Relaxed structures: AuSn

A uniaxial stress strained AuSn along [1-100]. Positive strain is tensile. The atoms and the rest of the lattice relaxed, so that the only stress is the imposed one.

AuSn (P63/mmc), relaxed in PBEsol (CP2K):
{"group": "P6_3/mmc", "cell": {"a": 4.406, "c": 5.537}, "sites": [["Au", "2a", 0, 0, 0], ["Sn", "2c", "1/3", "2/3", 0.25]]}

AuSn (P63/mmc), -2% uniaxial strain along [1-100], relaxed in PBE (VASP):
{"group": "Cmcm", "cell": {"a": 4.48, "b": 7.493, "c": 5.673}, "sites": [["Au", "4a", 0, 0, 0], ["Sn", "4c", 0, 0.3385, 0.75]]}

AuSn (P63/mmc), -2% uniaxial strain along [1-100], relaxed in PBEsol (CP2K):
{"group": "Cmcm", "cell": {"a": 4.466, "b": 7.479, "c": 5.552}, "sites": [["Au", "4a", 0, 0, 0], ["Sn", "4c", 0, 0.3379, 0.75]]}

AuSn (P63/mmc), -1% uniaxial strain along [1-100], relaxed in PBE (VASP):
{"group": "Cmcm", "cell": {"a": 4.45, "b": 7.569, "c": 5.664}, "sites": [["Au", "4a", 0, 0, 0], ["Sn", "4c", 0, 0.3361, 0.75]]}

AuSn (P63/mmc), +1% uniaxial strain along [1-100], relaxed in PBE (VASP):
{"group": "Cmcm", "cell": {"a": 4.377, "b": 7.722, "c": 5.655}, "sites": [["Au", "4a", 0, 0, 0], ["Sn", "4c", 0, 0.3306, 0.25]]}

AuSn (P63/mmc), +2% uniaxial strain along [1-100], relaxed in PBE (VASP):
{"group": "Cmcm", "cell": {"a": 4.341, "b": 7.798, "c": 5.65}, "sites": [["Au", "4a", 0, 0, 0], ["Sn", "4c", 0, 0.328, 0.25]]}

AuSn (P63/mmc), +2% uniaxial strain along [1-100], relaxed in PBEsol (CP2K):
{"group": "Cmcm", "cell": {"a": 4.339, "b": 7.784, "c": 5.529}, "sites": [["Au", "4a", 0, 0, 0], ["Sn", "4c", 0, 0.3286, 0.25]]}

AuSn (P63/mmc), +2% uniaxial strain along [1-100], other dimensions held, relaxed in PBE (VASP):
{"group": "Cmcm", "cell": {"a": 4.414, "b": 7.798, "c": 5.659}, "sites": [["Au", "4a", 0, 0, 0], ["Sn", "4c", 0, 0.3306, 0.25]]}

AuSn (P63/mmc), +2% uniaxial strain along [1-100], other dimensions held, relaxed in PBEsol (CP2K):
{"group": "Cmcm", "cell": {"a": 4.406, "b": 7.784, "c": 5.537}, "sites": [["Au", "4a", 0, 0, 0], ["Sn", "4c", 0, 0.3309, 0.25]]}
